Relaxed structures: RbAlS2

The crystal structure of RbAlS2 was changed from Immm to P42/m, Ama2 or C2/c. The composition was held, and the atoms and the lattice relaxed within each structure's symmetry.

RbAlS2 (Immm), unstable to distortion according to a learned potential, relaxed in PBEsol (GPAW):
{"group": "Immm", "cell": {"a": 5.687, "b": 6.925, "c": 11.435}, "sites": [["Al", "4e", 0.2474, 0, 0], ["Rb", "4i", 0, 0, 0.3136], ["S", "4g", 0, 0.2531, 0], ["S", "4j", 0, 0.5, 0.3467]]}

RbAlS2 (Immm), unstable to distortion according to a learned potential, relaxed in r2SCAN (VASP):
{"group": "Immm", "cell": {"a": 5.688, "b": 7.032, "c": 11.566}, "sites": [["Al", "4e", 0.2474, 0, 0], ["Rb", "4i", 0, 0, 0.3169], ["S", "4g", 0, 0.2476, 0], ["S", "4j", 0, 0.5, 0.3495]]}

RbAlS2 (Immm), unstable to distortion according to a learned potential, relaxed in LDA (Quantum ESPRESSO):
{"group": "Immm", "cell": {"a": 5.607, "b": 6.782, "c": 11.016}, "sites": [["Al", "4e", 0.2476, 0, 0], ["Rb", "4i", 0, 0, 0.3163], ["S", "4g", 0, 0.2572, 0], ["S", "4j", 0, 0.5, 0.3416]]}

RbAlS2 (P42/m), relaxed in PBEsol (GPAW):
{"group": "P4_2/m", "cell": {"a": 7.207, "c": 5.691}, "sites": [["Al", "2e", 0, 0, 0.25], ["Rb", "2c", 0, 0.5, 0], ["S", "4j", 0.0945, 0.7754, 0.5]]}

RbAlS2 (P42/m), relaxed in r2SCAN (VASP):
{"group": "P4_2/m", "cell": {"a": 7.32, "c": 5.705}, "sites": [["Al", "2e", 0, 0, 0.25], ["Rb", "2c", 0, 0.5, 0], ["S", "4j", 0.0911, 0.7802, 0.5]]}

RbAlS2 (P42/m), relaxed in LDA (Quantum ESPRESSO):
{"group": "P4_2/m", "cell": {"a": 6.989, "c": 5.628}, "sites": [["Al", "2e", 0, 0, 0.25], ["Rb", "2c", 0, 0.5, 0], ["S", "4j", 0.0888, 0.7667, 0.5]]}

RbAlS2 (Ama2), relaxed in LDA (Quantum ESPRESSO):
{"group": "Ama2", "cell": {"a": 5.728, "b": 11.967, "c": 6.711}, "sites": [["Al", "4a", 0, 0, 0.6085], ["Rb", "4b", 0.25, 0.3097, 0.482], ["S", "4b", 0.25, 0.0971, 0.799], ["S", "4b", 0.25, 0.3895, 0.9443]]}
